Relaxed structures: MnFe3Pt2Pd2

A uniaxial stress strained MnFe3Pt2Pd2 along [100]. Positive strain is tensile. Indices refer to the conventional cell of the ordered crystal (Pmmm). On the tetragonal axes of the simpler crystal in which Mn and Fe aren't told apart, [100] is of the type <100>. The atoms and the rest of the lattice relaxed, so that the only stress is the imposed one.

MnFe3Pt2Pd2 (Pmmm), -2.4% uniaxial strain along [100], spin-polarized, relaxed in PBEsol:
{"group": "Pmmm", "cell": {"a": 3.563, "b": 3.914, "c": 7.729}, "sites": [["Fe", "1g", 0, 0.5, 0.5], ["Fe", "2t", 0.5, 0.5, 0.2552], ["Mn", "1d", 0.5, 0, 0.5], ["Pd", "1b", 0.5, 0, 0], ["Pd", "1e", 0, 0.5, 0], ["Pt", "2q", 0, 0, 0.2618]]}

MnFe3Pt2Pd2 (Pmmm), -1.2% uniaxial strain along [100], spin-polarized, relaxed in PBEsol:
{"group": "Pmmm", "cell": {"a": 3.607, "b": 3.894, "c": 7.678}, "sites": [["Fe", "1g", 0, 0.5, 0.5], ["Fe", "2t", 0.5, 0.5, 0.2558], ["Mn", "1d", 0.5, 0, 0.5], ["Pd", "1b", 0.5, 0, 0], ["Pd", "1e", 0, 0.5, 0], ["Pt", "2q", 0, 0, 0.2616]]}

MnFe3Pt2Pd2 (Pmmm), +2.4% uniaxial strain along [100], spin-polarized, relaxed in PBEsol:
{"group": "Pmmm", "cell": {"a": 3.739, "b": 3.837, "c": 7.539}, "sites": [["Fe", "1g", 0, 0.5, 0.5], ["Fe", "2t", 0.5, 0.5, 0.2583], ["Mn", "1d", 0.5, 0, 0.5], ["Pd", "1b", 0.5, 0, 0], ["Pd", "1e", 0, 0.5, 0], ["Pt", "2q", 0, 0, 0.2615]]}

MnFe3Pt2Pd2 (Pmmm), +2.4% uniaxial strain along [100], other dimensions held, spin-polarized, relaxed in PBEsol:
{"group": "Pmmm", "cell": {"a": 3.739, "b": 3.875, "c": 7.631}, "sites": [["Fe", "1g", 0, 0.5, 0.5], ["Fe", "2t", 0.5, 0.5, 0.2552], ["Mn", "1d", 0.5, 0, 0.5], ["Pd", "1b", 0.5, 0, 0], ["Pd", "1e", 0, 0.5, 0], ["Pt", "2q", 0, 0, 0.2611]]}
